AlTaSe2S2 (P-1)

This crystal was derived from AlTaS4 (P2/m) by replacing 50% of the S by Se in an ordered pattern.

We optimised the atoms and lattice with plane-wave r2SCAN+D3(BJ) in VASP, keeping the symmetry. For comparison we relaxed it with rev-vdW-DF2 (VASP).

Computing times, on virtual CPUs of a shared Intel Xeon server
Method | k-points | One run
r2SCAN+D3(BJ) (VASP) | 7×7×6 | not given
r2SCAN+D3(BJ) (GPAW) | 7×7×6 | 14 min on 8 CPUs
rev-vdW-DF2 (VASP) | 7×7×6 | not given
OFR2 (VASP) | 7×7×6 | not given
HSE06+D3(BJ) (VASP) | 6×6×6 | not given
One run is the wall time to compute the 12-atom cell from scratch, at fixed geometry with those k-points, plus any analysis of its bands, orbitals and charges, which differs between methods. HSE06+D3(BJ) (VASP) takes its exact exchange from every second k-point along each axis.

A machine-learned potential finds that this structure, once disturbed, distorts and gains at least 7 meV per atom. The formation energy's elemental references include the S8 molecule. The density of states is a broadened average over interpolated bands, and can be 20% or more from the value at the Fermi level itself.

data_AlTaSe2S2
_symmetry_space_group_name_H-M 'P-1'
_symmetry_Int_Tables_number 2
_cell_length_a 6.975
_cell_length_b 7.081
_cell_length_c 7.231
_cell_angle_alpha 117.41
_cell_angle_beta 91.39
_cell_angle_gamma 119.49
loop_
_atom_site_label
_atom_site_fract_x
_atom_site_fract_y
_atom_site_fract_z
Al1 0 0 0
Al2 0.5 0 0
Se1 0.2391 0.4933 0.7359
S1 0.2488 0.4881 0.2311
Se2 0.2558 0.998 0.2462
S2 0.2588 0.026 0.7879
Ta1 0 0.5 0
Ta2 0.5 0.5 0

Method | Formation energy (eV/atom) | Volume per atom (Å³) | Density of states within 0.4 eV of E_F (states/eV per atom)
r2SCAN+D3(BJ) | −0.998 | 21.75 | 0.14
rev-vdW-DF2 | −0.896 | 21.72 | 0.20

It has no band gap in r2SCAN+D3(BJ), and the states at the Fermi level are mainly Se p, Ta d and S p.